Relaxed structures: Sr3Ga2GeSi

In Sr3Ga2GeSi, one Ge atom in 5 was replaced by Zn, As or Sb. All runs used one cell of 35 atoms, in which the atoms and the lattice relaxed.

Sr3Ga2GeSi (C2), relaxed in r2SCAN:
{"group": "C2", "cell": {"a": 6.362, "b": 18.98, "c": 4.186, "beta": 131.12}, "sites": [["Ga", "2b", 0, 0.2538, 0.5], ["Ga", "2b", 0, 0.3827, 0.5], ["Ge", "2a", 0, 0.1782, 0], ["Si", "2a", 0, 0.4548, 0], ["Sr", "2a", 0, 0.0003, 0], ["Sr", "2a", 0, 0.6344, 0], ["Sr", "2b", 0, 0.818, 0.5]]}

Sr3Ga2GeSi (C2), relaxed in PBEsol:
{"group": "C2", "cell": {"a": 6.281, "b": 18.871, "c": 4.154, "beta": 131.38}, "sites": [["Ga", "2b", 0, 0.2536, 0.5], ["Ga", "2b", 0, 0.383, 0.5], ["Ge", "2a", 0, 0.1776, 0], ["Si", "2a", 0, 0.4554, 0], ["Sr", "2a", 0, 0.0008, 0], ["Sr", "2a", 0, 0.6336, 0], ["Sr", "2b", 0, 0.8181, 0.5]]}

Sr3Ga2GeSi (C2), relaxed in HSE06:
{"group": "C2", "cell": {"a": 6.378, "b": 19.025, "c": 4.191, "beta": 131.05}, "sites": [["Ga", "2a", 0, 0.2537, 0], ["Ga", "2a", 0, 0.3828, 0], ["Ge", "2b", 0, 0.1781, 0.5], ["Si", "2b", 0, 0.455, 0.5], ["Sr", "2a", 0, 0.8181, 0], ["Sr", "2b", 0, 0.0003, 0.5], ["Sr", "2b", 0, 0.6341, 0.5]]}

Zn substituting for Ge in Sr3Ga2GeSi (C2), 1 in 5, relaxed in r2SCAN:
35
Lattice="-8.4263 -4.773 0 4.2121 -9.544 0 -6.3192 2.3855 9.5411" pbc="T T T"
Sr -8.426 -4.773 0.038
Si -2.098 -11.919 0.899
Si -6.333 -7.165 0.855
Si -2.107 -7.158 0.887
Si 2.119 -7.152 0.855
Si -2.117 -2.398 0.899
Ga -4.211 -11.911 2.249
Ga -8.43 -7.178 2.249
Ga -4.246 -7.179 2.247
Ga 0.032 -7.138 2.247
Ga -4.213 -2.386 2.266
Sr -2.102 -9.536 3.439
Sr -2.113 -4.781 3.439
Sr -6.32 -9.545 3.504
Sr -6.305 -4.793 3.483
Sr -2.121 0.02 3.483
Ga -4.17 -7.163 4.71
Ga -0.045 -7.154 4.71
Ga -8.447 -7.139 4.7
Ga -8.406 -2.407 4.7
Ga -4.213 -2.386 4.7
Ge -10.544 -7.173 6.116
Ge -6.359 -7.166 6.094
Zn -2.107 -7.158 6.11
Ge -10.493 -2.38 6.094
Ge -6.309 -2.373 6.116
Sr -8.422 -9.576 6.979
Sr -4.219 -9.513 6.979
Sr -8.426 -4.773 6.973
Sr -4.222 -4.81 6.969
Sr -4.204 0.037 6.969
Sr -10.538 -7.163 9.528
Sr -6.314 -7.161 9.539
Sr -10.539 -2.385 9.539
Sr -6.315 -2.383 9.528

Zn substituting for Ge in Sr3Ga2GeSi (C2), 1 in 5, relaxed in PBEsol:
35
Lattice="-8.361 -4.6887 0 4.1785 -9.3739 0 -6.2698 2.3426 9.489" pbc="T T T"
Sr -8.361 -4.689 0.02
Si -6.284 -7.038 0.837
Si 2.102 -7.025 0.837
Si -2.083 -11.709 0.878
Si -2.091 -7.031 0.875
Si -2.099 -2.353 0.878
Ga -4.18 -11.707 2.229
Ga -8.363 -7.044 2.229
Ga -4.214 -7.047 2.228
Ga 0.031 -7.015 2.228
Ga -4.181 -2.344 2.245
Sr -2.088 -9.367 3.418
Sr -2.094 -4.696 3.418
Sr -6.272 -9.376 3.479
Sr -6.263 -4.701 3.462
Sr -2.098 0.012 3.462
Ga -8.381 -7.018 4.68
Ga -4.154 -7.036 4.69
Ga -0.028 -7.026 4.69
Ga -8.341 -2.36 4.68
Ga -4.181 -2.344 4.681
Ge -10.464 -7.046 6.1
Ge -6.307 -7.043 6.076
Zn -2.091 -7.031 6.068
Ge -10.415 -2.334 6.076
Ge -6.258 -2.332 6.1
Sr -4.193 -4.722 6.949
Sr -4.168 0.034 6.949
Sr -8.359 -9.404 6.961
Sr -4.185 -9.348 6.961
Sr -8.361 -4.689 6.952
Sr -10.455 -7.036 9.463
Sr -6.267 -7.034 9.474
Sr -10.455 -2.344 9.474
Sr -6.267 -2.342 9.463

Zn substituting for Ge in Sr3Ga2GeSi (C2), 1 in 5, relaxed in HSE06:
35
Lattice="-8.4439 -4.7908 0 4.2211 -9.5801 0 -6.3325 2.3947 9.5715" pbc="T T T"
Sr 0.007 -9.584 -0.001
Sr -8.444 -4.791 0.048
Sr -4.23 -4.786 -0.001
Si -2.101 -11.961 0.9
Si -6.345 -7.195 0.852
Si -2.111 -7.185 0.89
Si 2.123 -7.176 0.852
Si -2.122 -2.41 0.9
Ga -4.26 -7.212 2.249
Ga 0.037 -7.159 2.249
Ga -4.221 -11.949 2.253
Ga -8.446 -7.212 2.253
Ga -4.222 -2.395 2.275
Sr -2.105 -9.571 3.444
Sr -2.118 -4.8 3.444
Sr -6.333 -9.581 3.518
Sr -6.317 -4.811 3.492
Sr -2.127 0.02 3.492
Ga -8.465 -7.166 4.716
Ga -4.189 -7.189 4.723
Ga -0.034 -7.182 4.723
Ga -8.422 -2.416 4.716
Ga -4.222 -2.395 4.715
Ge -10.565 -7.2 6.133
Ge -6.378 -7.193 6.114
Zn -2.111 -7.185 6.133
Ge -10.51 -2.388 6.114
Ge -6.322 -2.382 6.133
Sr -8.436 -9.611 7.009
Sr -4.231 -9.55 7.009
Sr -8.444 -4.791 7.002
Sr -4.237 -4.825 6.997
Sr -4.207 0.035 6.997
Sr -10.558 -7.192 9.556
Sr -6.329 -2.39 9.556

As substituting for Ge in Sr3Ga2GeSi (C2), 1 in 5, relaxed in r2SCAN:
35
Lattice="-8.3512 -4.7907 0 4.1787 -9.5868 0 -6.265 2.3981 9.4749" pbc="T T T"
Sr 0 0 0
Si -2.094 -11.989 0.845
Si -2.086 -7.189 0.835
Si -2.079 -2.389 0.845
Si -6.258 -7.181 0.855
Si 2.086 -7.196 0.855
Ga -4.18 -11.985 2.222
Ga -8.344 -7.183 2.222
Ga -4.154 -7.195 2.2
Ga -0.018 -7.182 2.2
Ga -4.176 -2.395 2.215
Sr -6.262 -9.584 3.447
Sr -2.088 -9.589 3.449
Sr -6.263 -4.773 3.449
Sr -2.084 -4.788 3.449
Sr -2.088 -0.017 3.449
Ga -4.23 -7.173 4.645
Ga 0.058 -7.205 4.645
Ga -8.34 -7.203 4.671
Ga -8.362 -2.378 4.671
Ga -4.176 -2.395 4.664
Ge -10.434 -7.203 6.114
Ge -6.264 -7.19 6.139
As -2.086 -7.189 6.115
Ge -10.439 -2.391 6.139
Ge -6.269 -2.378 6.114
Sr -8.352 -9.594 6.932
Sr -4.171 -9.574 6.932
Sr -8.351 -4.791 6.933
Sr -4.186 -4.787 6.93
Sr -4.165 -0.004 6.93
Sr -10.438 -7.196 9.464
Sr -6.267 -7.196 9.47
Sr -10.436 -2.385 9.47
Sr -6.264 -2.385 9.464

As substituting for Ge in Sr3Ga2GeSi (C2), 1 in 5, relaxed in PBEsol:
35
Lattice="-8.2863 -4.7123 0 4.1479 -9.4328 0 -6.2171 2.3603 9.417" pbc="T T T"
Si -2.075 -11.796 0.83
Si -6.21 -7.065 0.839
Si -2.069 -7.073 0.817
Si 2.072 -7.081 0.839
Si -2.064 -2.349 0.83
Ga -4.145 -11.792 2.204
Ga -8.28 -7.065 2.204
Ga -4.122 -7.074 2.184
Ga -0.016 -7.071 2.184
Ga -4.143 -2.356 2.197
Sr -6.212 -9.429 3.421
Sr -2.071 -9.433 3.426
Sr -6.216 -4.697 3.425
Sr -2.067 -4.712 3.426
Sr -2.07 -0.015 3.425
Ga -8.275 -7.085 4.645
Ga -4.193 -7.062 4.622
Ga 0.054 -7.083 4.622
Ga -4.143 -2.356 4.641
Ga -8.298 -2.34 4.645
Ge -10.353 -7.084 6.086
Ge -6.214 -7.074 6.111
As -2.069 -7.073 6.079
Ge -10.359 -2.351 6.111
Ge -6.22 -2.34 6.086
Sr -8.288 -9.437 6.905
Sr -4.136 -9.42 6.905
Sr -8.286 -4.712 6.904
Sr -4.15 -4.712 6.903
Sr -4.136 -0.001 6.903
Sr -10.357 -7.077 9.398
Sr -6.218 -7.078 9.404
Sr -2.069 -7.073 9.404
Sr -10.355 -2.346 9.404
Sr -6.215 -2.347 9.398

As substituting for Ge in Sr3Ga2GeSi (C2), 1 in 5, relaxed in HSE06:
35
Lattice="-8.3584 -4.8062 0 4.1824 -9.6181 0 -6.2704 2.4059 9.5002" pbc="T T T"
Sr 0 0 0.001
Si -2.097 -12.029 0.842
Si -2.088 -7.212 0.831
Si -2.08 -2.396 0.842
Si -6.263 -7.204 0.853
Si 2.087 -7.22 0.853
Ga -4.184 -12.024 2.226
Ga -8.351 -7.207 2.226
Ga -4.156 -7.22 2.206
Ga -0.02 -7.205 2.206
Ga -4.179 -2.403 2.218
Sr -6.267 -9.615 3.454
Sr -2.09 -9.623 3.454
Sr -6.268 -4.789 3.455
Sr -2.086 -4.801 3.454
Sr -2.091 -0.017 3.455
Ga -8.346 -7.229 4.686
Ga -4.229 -7.201 4.661
Ga 0.053 -7.224 4.661
Ga -8.371 -2.384 4.686
Ga -4.179 -2.403 4.678
Ge -10.443 -7.228 6.132
As -2.088 -7.212 6.128
Ge -6.274 -2.385 6.132
Ge -6.267 -7.213 6.158
Ge -10.45 -2.399 6.158
Sr -8.36 -9.626 6.958
Sr -4.175 -9.605 6.958
Sr -8.358 -4.806 6.957
Sr -4.19 -4.802 6.955
Sr -4.169 -0.004 6.955
Sr -10.448 -7.22 9.488
Sr -6.273 -7.22 9.495
Sr -10.444 -2.393 9.495
Sr -6.269 -2.393 9.488

Sb substituting for Ge in Sr3Ga2GeSi (C2), 1 in 5, relaxed in r2SCAN:
35
Lattice="-8.4014 -4.8089 0 4.2029 -9.6217 0 -6.3021 2.4064 9.5114" pbc="T T T"
Sr 0.012 -9.625 0.001
Sr -4.211 -4.805 0.001
Sr -8.401 -4.809 0.068
Si -6.3 -7.217 0.849
Si -2.099 -7.215 0.844
Si 2.102 -7.213 0.849
Si -2.098 -12.023 0.861
Si -2.101 -2.407 0.861
Ga -4.206 -12.009 2.235
Ga -8.394 -7.23 2.235
Ga -4.194 -7.225 2.191
Ga -0.004 -7.206 2.191
Ga -4.201 -2.404 2.228
Sr -6.3 -9.62 3.441
Sr -2.101 -9.627 3.454
Sr -6.309 -4.783 3.458
Sr -2.098 -4.803 3.454
Sr -2.092 -0.026 3.458
Ga -4.339 -7.205 4.626
Ga 0.141 -7.225 4.626
Ga -8.398 -7.226 4.686
Ga -8.405 -2.391 4.686
Ga -4.201 -2.404 4.677
Ge -10.495 -7.237 6.123
Ge -6.308 -2.38 6.123
Ge -6.323 -7.203 6.158
Sb -2.099 -7.215 6.18
Ge -10.479 -2.415 6.158
Sr -4.242 -9.654 6.974
Sr -8.358 -9.585 6.974
Sr -8.401 -4.809 6.957
Sr -4.258 -4.757 6.968
Sr -4.143 -0.052 6.968
Sr -10.493 -7.23 9.504
Sr -6.31 -2.388 9.504

Sb substituting for Ge in Sr3Ga2GeSi (C2), 1 in 5, relaxed in PBEsol:
35
Lattice="-8.3346 -4.7291 0 4.1711 -9.4648 0 -6.2528 2.3679 9.4525" pbc="T T T"
Sr -8.335 -4.729 0.054
Si -2.08 -11.827 0.846
Si -6.251 -7.099 0.833
Si -2.082 -7.097 0.825
Si 2.088 -7.095 0.833
Si -2.084 -2.367 0.846
Ga -4.171 -11.814 2.217
Ga -8.327 -7.109 2.217
Ga -4.16 -7.103 2.173
Ga -0.003 -7.091 2.173
Ga -4.167 -2.365 2.211
Sr -6.249 -9.461 3.415
Sr -2.083 -9.466 3.431
Sr -6.262 -4.704 3.433
Sr -2.081 -4.728 3.431
Sr -2.073 -0.025 3.433
Ga -4.302 -7.086 4.601
Ga 0.138 -7.108 4.601
Ga -8.328 -7.109 4.66
Ga -4.167 -2.365 4.654
Ga -8.341 -2.349 4.66
Ge -10.411 -7.122 6.094
Ge -6.27 -7.084 6.132
Sb -2.082 -7.097 6.144
Ge -10.399 -2.374 6.132
Ge -6.258 -2.336 6.094
Sr -4.207 -9.494 6.946
Sr -8.291 -9.428 6.946
Sr -8.335 -4.729 6.927
Sr -4.224 -4.68 6.94
Sr -4.11 -0.049 6.94
Sr -10.408 -7.11 9.436
Sr -6.24 -7.1 9.446
Sr -10.429 -2.359 9.446
Sr -6.261 -2.349 9.436

Sb substituting for Ge in Sr3Ga2GeSi (C2), 1 in 5, relaxed in HSE06:
35
Lattice="-8.4083 -4.8236 0 4.2066 -9.6515 0 -6.3075 2.4139 9.537" pbc="T T T"
Sr 0.012 -9.656 0.001
Sr -4.213 -4.819 0.001
Sr -8.408 -4.824 0.065
Si -6.305 -7.238 0.846
Si -2.101 -7.238 0.841
Si 2.103 -7.237 0.846
Si -2.101 -12.062 0.858
Si -2.101 -2.413 0.858
Ga -4.21 -12.044 2.239
Ga -8.4 -7.254 2.239
Ga -4.197 -7.249 2.196
Ga -0.005 -7.226 2.196
Ga -4.204 -2.412 2.232
Sr -6.305 -9.649 3.447
Sr -2.103 -9.657 3.461
Sr -6.314 -4.797 3.463
Sr -2.099 -4.818 3.461
Sr -2.094 -0.027 3.463
Ga -4.34 -7.229 4.642
Ga 0.138 -7.246 4.642
Ga -8.403 -7.25 4.701
Ga -8.414 -2.397 4.701
Ga -4.204 -2.412 4.692
Ge -10.503 -7.261 6.141
Ge -6.313 -2.386 6.141
Ge -6.328 -7.226 6.178
Sb -2.101 -7.238 6.194
Ge -10.489 -2.421 6.178
Sr -4.243 -9.681 7
Sr -8.367 -9.618 7
Sr -8.408 -4.824 6.983
Sr -4.261 -4.774 6.993
Sr -4.147 -0.05 6.993
Sr -10.502 -7.253 9.528
Sr -6.315 -2.394 9.528
